Relaxed structures: K2WCl6

Films of K2WCl6 with (111) faces were cut to different thicknesses. Each has the bulk's composition, and bare surfaces. Indices refer to the conventional cell of the ordered crystal (Fm-3m). The in-plane lattice was held at the bulk's, and all atoms relaxed.

K2WCl6 (Fm-3m), relaxed in PBE (GPAW):
{"group": "Fm-3m", "cell": {"a": 9.943}, "sites": [["Cl", "24e", 0, 0, 0.2394], ["K", "8c", 0.25, 0.25, 0.25], ["W", "4a", 0, 0, 0]]}

The (111) surface of K2WCl6 (Fm-3m), 5.8 Å film, relaxed in PBE (GPAW):
9
Lattice="7.0307 0 0 -3.5153 6.0887 0 0 0 15.8838" pbc="T T F"
Cl 3.515 0.081 6.564
Cl 1.828 3.004 6.564
Cl 5.203 3.004 6.564
K 0 0 6.82
W 3.515 2.03 7.942
K 0 4.059 9.064
Cl 1.828 1.055 9.32
Cl 5.203 1.055 9.32
Cl 3.515 3.978 9.32

The (111) surface of K2WCl6 (Fm-3m), 11.5 Å film, relaxed in PBE (GPAW):
18
Lattice="7.0307 0 0 -3.5153 6.0887 0 0 0 21.6514" pbc="T T F"
Cl 3.515 0.071 6.541
Cl 1.819 3.009 6.541
Cl 5.212 3.009 6.541
K 0 0 6.794
W 3.515 2.03 7.886
Cl 1.84 1.062 9.294
Cl 5.191 1.062 9.294
Cl 3.515 3.964 9.294
K 0 4.059 9.349
K 3.515 2.03 12.302
Cl 0 2.125 12.358
Cl -1.675 5.026 12.358
Cl 1.675 5.026 12.358
W 0 4.059 13.766
K 0 0 14.857
Cl -1.696 3.08 15.111
Cl 1.696 3.08 15.111
Cl 0 6.018 15.111

The (111) surface of K2WCl6 (Fm-3m), 17.3 Å film, relaxed in PBE (GPAW):
27
Lattice="7.0307 0 0 -3.5153 6.0887 0 0 0 27.419" pbc="T T F"
Cl 3.515 0.071 6.51
Cl 1.819 3.009 6.51
Cl 5.211 3.009 6.51
K 0 0 6.761
W 3.515 2.03 7.856
Cl 1.84 1.062 9.263
Cl 5.191 1.062 9.263
Cl 3.515 3.964 9.263
K 0 4.059 9.332
K 3.515 2.03 12.264
Cl 0 2.116 12.332
Cl -1.683 5.031 12.332
Cl 1.683 5.031 12.332
W 0 4.059 13.71
Cl -1.683 3.087 15.087
Cl 1.683 3.087 15.087
Cl 0 6.003 15.087
K 0 0 15.155
K 0 4.059 18.087
Cl 1.675 0.967 18.156
Cl 5.355 0.967 18.156
Cl 3.515 4.154 18.156
W 0 0 19.563
K 3.515 2.03 20.658
Cl 0 1.958 20.909
Cl -1.819 5.11 20.909
Cl 1.819 5.11 20.909
